TiPtS4 (P3m1)

This crystal was modelled from SnPtS4 (P3m1; itself made from SnS2 by substitution) by replacing Sn by Ti.

How was it computed?
VASP relaxed the cell in PBE+D3(BJ), with PBE PAW potentials (S, Ti_sv, Pt), a 450 eV cutoff, Gaussian smearing of 0.02 eV. A copy was also relaxed with the machine-learned potential MACE-MPA-0+D3(BJ).

Computing times, on virtual CPUs of a shared server
Method | k-points | One run
PBE+D3(BJ) (VASP) | 8×8×2 | 35 s on 1 CPU
MACE-MPA-0+D3(BJ) | n/a | under 1 s on 1 CPU
One run is the wall time to compute the 6-atom cell from scratch, at fixed geometry with those k-points, plus any analysis of its bands, orbitals and charges, which differs between methods.

The formation energy's elemental references include the S8 molecule.

Where are the atoms?
Trigonal, P3m1 (No. 156), with a = 3.468 Å, c = 10.834 Å
S 1c (2/3, 1/3, 0.7421), 1b (1/3, 2/3, 0.2532), 1a (0, 0, 0.9974), 1a (0, 0, 0.5068)
Ti 1c (2/3, 1/3, 0.1258)
Pt 1b (1/3, 2/3, 0.6247)

Ti has 6 S at 2.43 to 2.44 Å; Pt has 6 S at 2.37 Å.

What does the calculation predict?
Property | Method and value
Formation energy (eV/atom) | PBE+D3(BJ) gives −0.906, MACE-MPA-0+D3(BJ) gives −0.897
Volume per atom (Å³) | PBE+D3(BJ) gives 18.80, MACE-MPA-0+D3(BJ) gives 19.10
Bulk modulus (GPa) | PBE+D3(BJ) gives 44, MACE-MPA-0+D3(BJ) gives 55
Highest TO phonon at Γ (cm⁻¹) | PBE+D3(BJ) gives 360, MACE-MPA-0+D3(BJ) gives 369

It has no band gap in PBE+D3(BJ).

What is known of its stability?
At 0 K, PBE+D3(BJ) finds no imaginary vibration at the zone centre.